Relaxed structures: SnPd2Te3Se3

In SnPd2Te3Se3, every Pd atom was replaced by Ti, V or Zr. Each began in the structure of SnPd2Te3Se3, and the atoms and the lattice relaxed within its symmetry.

SnPd2Te3Se3 (P3m1), relaxed in rev-vdW-DF2 (VASP):
{"group": "P3m1", "cell": {"a": 4.0, "c": 15.581}, "sites": [["Pd", "1b", "1/3", "2/3", 0.6797], ["Pd", "1b", "1/3", "2/3", 0.9917], ["Se", "1c", "2/3", "1/3", 0.0702], ["Se", "1c", "2/3", "1/3", 0.4456], ["Se", "1c", "2/3", "1/3", 0.7582], ["Sn", "1b", "1/3", "2/3", 0.3388], ["Te", "1a", 0, 0, 0.2201], ["Te", "1a", 0, 0, 0.5912], ["Te", "1a", 0, 0, 0.9045]]}

SnZr2Te3Se3 (P3m1), relaxed in rev-vdW-DF2 (VASP):
{"group": "P3m1", "cell": {"a": 3.889, "c": 19.416}, "sites": [["Se", "1c", "2/3", "1/3", 0.0811], ["Se", "1c", "2/3", "1/3", 0.4229], ["Se", "1c", "2/3", "1/3", 0.7501], ["Sn", "1b", "1/3", "2/3", 0.3405], ["Te", "1a", 0, 0, 0.2428], ["Te", "1a", 0, 0, 0.5768], ["Te", "1a", 0, 0, 0.9079], ["Zr", "1b", "1/3", "2/3", 0.0044], ["Zr", "1b", "1/3", "2/3", 0.6734]]}

SnTi2Te3Se3 (P3m1), held on the lattice of SnPd2Te3Se3, relaxed in rev-vdW-DF2 (VASP):
{"group": "P3m1", "cell": {"a": 4.0, "c": 15.579}, "sites": [["Se", "1c", "2/3", "1/3", 0.0789], ["Se", "1c", "2/3", "1/3", 0.4375], ["Se", "1c", "2/3", "1/3", 0.7484], ["Sn", "1b", "1/3", "2/3", 0.3413], ["Te", "1a", 0, 0, 0.2319], ["Te", "1a", 0, 0, 0.5748], ["Te", "1a", 0, 0, 0.9036], ["Ti", "1b", "1/3", "2/3", 0.005], ["Ti", "1b", "1/3", "2/3", 0.6784]]}
